Relaxed structures: In2Al4AsSb5

One point defect at a time was put into In2Al4AsSb5: Al vacancy (site 1 of 4); Al vacancy (site 4 of 4). The perfect cell has 24 atoms. Its lattice was held, and the atoms relaxed.

In2Al4AsSb5 (P1), relaxed in PBEsol+D3(BJ) (SIESTA):
24
Lattice="0.0062 -4.3431 7.1524 -0.0056 -4.3429 -7.1523 11.2694 2.1708 0.0093" pbc="T T T"
In 2.52 -4.344 -3.562
Al 9.854 -4.342 -3.538
Al 6.412 -2.171 -3.523
As 8.776 -2.17 -2.815
Sb 1.067 -6.516 -2.612
Sb 5.173 -4.342 -2.62
Sb 1.066 -2.173 -2.612
In 8.748 -6.513 -0.161
In 8.748 -2.17 -0.161
Al 1.248 -6.517 0.023
Al 5.03 -4.344 0.029
Al 1.248 -2.174 0.023
Al 5.03 -0.001 0.029
Sb 2.519 -4.346 0.802
Sb 2.519 -0.003 0.802
Sb 6.199 -6.515 0.973
Sb 10.062 -4.342 0.962
Sb 6.199 -2.172 0.973
Sb 10.062 0.001 0.962
In 2.526 -4.344 3.591
Al 9.859 -4.342 3.615
Al 6.418 -2.171 3.629
As 8.782 -2.17 4.337
Sb 5.179 -4.342 4.533

A neutral Al vacancy (site 1 of 4) in In2Al4AsSb5 (P1), 24-atom cell, relaxed in r2SCAN (VASP):
23
Lattice="0.0046 -4.3805 7.2331 -0.0047 -4.3806 -7.2332 11.3767 2.1904 0.0075" pbc="T T T"
In 2.529 -4.439 -3.624
Al 6.546 -2.178 -3.544
Sb 0.829 -6.579 -2.823
As 8.905 -2.138 -2.812
Sb 5.245 -4.397 -2.676
Sb 1.061 -2.209 -2.658
In 8.903 -6.692 -0.196
In 8.889 -2.055 -0.17
Al 1.18 -6.565 -0.121
Al 5.107 -4.39 0.006
Al 1.182 -2.2 0.01
Al 5.084 0.001 0.028
Sb 2.532 -4.406 0.763
Sb 2.51 0.017 0.763
Sb 6.305 -6.576 0.993
Sb 10.122 -4.375 0.989
Sb 6.285 -2.193 1.005
Sb 10.227 0.009 1.35
In 2.508 -4.348 3.606
Al 9.876 -4.363 3.707
Al 6.586 -2.215 3.704
As 8.955 -2.181 4.395
Sb 5.206 -4.377 4.58

A neutral Al vacancy (site 1 of 4) in In2Al4AsSb5 (P1), 24-atom cell, relaxed in PBEsol (VASP):
23
Lattice="0.0048 -4.3711 7.2003 -0.0045 -4.3713 -7.2004 11.3423 2.1851 0.0074" pbc="T T T"
Sb 2.48 -4.352 -6.434
In 2.501 -4.452 -3.59
Al 6.554 -2.177 -3.519
Sb 0.736 -6.577 -2.859
As 8.949 -2.207 -2.837
Sb 5.221 -4.391 -2.679
Sb 1.058 -2.204 -2.635
In 8.892 -6.684 -0.21
In 8.883 -2.026 -0.192
Al 1.159 -6.552 -0.15
Al 5.097 -4.375 0.001
Al 1.128 -2.194 0.039
Al 5.064 -0.004 0.031
Sb 2.513 -4.4 0.756
Sb 6.298 -6.565 0.986
Sb 10.08 -4.36 0.988
Sb 6.289 -2.186 1
Sb 10.156 0.012 1.454
In 2.497 -4.326 3.596
Al 9.836 -4.355 3.705
Al 6.601 -2.207 3.698
As 9 -2.11 4.346
Sb 5.2 -4.366 4.548

A neutral Al vacancy (site 1 of 4) in In2Al4AsSb5 (P1), 24-atom cell, relaxed in PBEsol+D3(BJ) (SIESTA):
23
Lattice="0.0062 -4.3431 7.1524 -0.0056 -4.3429 -7.1523 11.2694 2.1708 0.0093" pbc="T T T"
In 2.475 -4.437 -3.562
Al 6.524 -2.172 -3.5
Sb 0.676 -6.538 -2.837
As 8.932 -2.246 -2.849
Sb 5.186 -4.364 -2.666
Sb 1.045 -2.19 -2.604
In 8.842 -6.64 -0.216
In 8.836 -2.011 -0.205
Al 1.149 -6.506 -0.146
Al 5.06 -4.343 -0.001
Al 5.028 -0.007 0.027
Al 1.09 -2.181 0.061
Sb 2.492 -4.367 0.758
Sb 2.461 0.016 0.755
Sb 6.255 -6.523 0.975
Sb 10.013 -4.33 0.99
Sb 6.253 -2.171 0.99
Sb 10.057 0.013 1.497
In 2.488 -4.285 3.592
Al 9.773 -4.331 3.684
Al 6.576 -2.181 3.669
As 8.982 -2.055 4.293
Sb 5.194 -4.335 4.513

A neutral Al vacancy (site 4 of 4) in In2Al4AsSb5 (P1), 24-atom cell, relaxed in r2SCAN (VASP):
23
Lattice="0.0046 -4.3805 7.2331 -0.0047 -4.3806 -7.2332 11.3767 2.1904 0.0075" pbc="T T T"
Sb 2.366 -4.209 -6.524
In 2.504 -4.433 -3.687
Al 6.504 -2.193 -3.559
Al 10.053 -4.371 -3.495
As 8.884 -2.181 -2.826
Sb 5.195 -4.374 -2.671
Sb 1.109 -2.194 -2.629
Sb 1.174 -6.572 -2.363
In 8.909 -6.493 -0.142
In 8.856 -2.239 -0.121
Al 4.94 -4.415 0.018
Al 1.28 -2.202 0.035
Al 5.003 0.02 0.017
Sb 2.31 -4.604 0.708
Sb 10.461 -4.348 0.915
Sb 6.264 -6.55 0.97
Sb 6.187 -2.222 0.977
Sb 10.167 0.011 1.019
Al 9.995 -4.374 3.617
In 2.515 -4.335 3.553
Al 6.49 -2.186 3.677
As 8.884 -2.184 4.392
Sb 5.212 -4.387 4.562

A neutral Al vacancy (site 4 of 4) in In2Al4AsSb5 (P1), 24-atom cell, relaxed in PBEsol (VASP):
23
Lattice="0.0048 -4.3711 7.2003 -0.0045 -4.3713 -7.2004 11.3423 2.1851 0.0074" pbc="T T T"
Sb 2.293 -4.103 -6.529
In 2.483 -4.436 -3.695
Al 10.047 -4.362 -3.454
Al 6.483 -2.188 -3.54
As 8.869 -2.173 -2.806
Sb 5.161 -4.367 -2.667
Sb 1.127 -2.189 -2.604
Sb 1.193 -6.558 -2.274
In 8.893 -6.475 -0.14
In 8.834 -2.254 -0.107
Al 4.889 -4.409 0.021
Al 4.955 0.031 0.023
Al 1.309 -2.192 0.068
Sb 2.239 -4.675 0.673
Sb 10.526 -4.35 0.875
Sb 6.249 -6.529 0.96
Sb 6.155 -2.217 0.961
Sb 10.146 0.005 1.027
In 2.495 -4.315 3.513
Al 9.991 -4.369 3.587
Al 6.47 -2.181 3.657
As 8.872 -2.187 4.37
Sb 5.179 -4.375 4.535

A neutral Al vacancy (site 4 of 4) in In2Al4AsSb5 (P1), 24-atom cell, relaxed in PBEsol+D3(BJ) (SIESTA):
23
Lattice="0.0062 -4.3431 7.1524 -0.0056 -4.3429 -7.1523 11.2694 2.1708 0.0093" pbc="T T T"
Sb 2.255 -4.041 -6.508
In 2.468 -4.41 -3.687
Al 6.44 -2.175 -3.517
Al 9.995 -4.333 -3.42
As 8.818 -2.159 -2.782
Sb 5.125 -4.338 -2.649
Sb 1.126 -2.174 -2.578
Sb 1.195 -6.517 -2.239
In 8.838 -6.436 -0.133
In 8.767 -2.242 -0.09
Al 4.84 -4.384 0.021
Al 4.909 0.038 0.025
Al 1.322 -2.178 0.08
Sb 2.203 -4.677 0.649
Sb 10.479 -4.324 0.875
Sb 6.206 -6.484 0.954
Sb 6.094 -2.201 0.957
Sb 10.096 0.002 1.032
In 2.485 -4.285 3.474
Al 9.935 -4.344 3.566
Al 6.426 -2.166 3.633
As 8.821 -2.175 4.337
Sb 5.148 -4.347 4.506
